Crystal record: Rb4InGa5 (Imm2)

Rb4InGa5 was modelled from Rb2In3 (I4/mmm) by replacing 83.3% of the In by Al in an ordered pattern, then replacing Al by Ga.

Method
VASP relaxed the cell in HSE06, with PBE PAW potentials (Ga_d, Rb_sv, In_d), a 450 eV cutoff, Gaussian smearing of 0.1 eV, 25% exact exchange screened at 0.2 1/Å, and energies, forces and stresses corrected to twice the k-points along each axis by r2SCAN's change. That geometry also served for SCAN+rVV10 (VASP). A copy was also relaxed with r2SCAN (VASP) and the machine-learned potential PET-OMat-S.

Computing times, on virtual CPUs of a shared Intel Xeon server
Method | k-points | One run
HSE06 (VASP) | 2×2×2 | 5.6 min on 8 CPUs
r2SCAN (VASP) | 5×5×5 | 4.7 min on 4 CPUs
SCAN+rVV10 (VASP) | 5×5×5 | 4.9 min on 4 CPUs
PET-OMat-S | n/a | under 1 s on 1 CPU
One run is the wall time to compute the 10-atom cell from scratch, at fixed geometry with those k-points, plus any analysis of its bands, orbitals and charges, which differs between methods. Semilocal runs correct the energies, forces and stresses of HSE06 (VASP) for a coarse k-mesh, and a single run's time leaves them out.

SCAN+rVV10 is the meta-GGA SCAN with nonlocal correlation for dispersion forces. SCAN+rVV10 typically makes a semiconductor's gap 0.8 eV too narrow. The HSE06 k-mesh is coarse, which can put its gap about 0.1 eV off.

Properties
Band gap (eV): HSE06 gives 0.54, r2SCAN gives 0.32, SCAN+rVV10 gives 0.06
Formation energy (eV/atom): HSE06 gives −0.132, r2SCAN gives −0.207, PET-OMat-S gives −0.114
Volume per atom (Å³): HSE06 gives 31.49, r2SCAN gives 30.95, PET-OMat-S gives 32.68
Harmonic-mean hole mass (m_e): r2SCAN gives 0.92

In HSE06 the valence edge is mainly Ga p.

Stability
At 0 K, PET-OMat-S finds a vibration that is very soft or unstable.

Structure
The crystal is orthorhombic (Imm2). Its primitive cell in extended XYZ format, in Å:
10
Lattice="0 0 6.4365 6.2772 0 0 -3.1386 7.795 3.2182" pbc="T T T"
Rb 3.139 3.849 6.423
Rb 0 3.946 3.204
Rb 3.139 1.731 3.253
Rb 0 6.064 6.471
Ga 3.139 5.698 3.153
Ga 0 2.097 6.372
Ga 4.412 0 6.403
Ga 1.865 0 6.403
Ga 0 0 4.643
In 0 0 1.949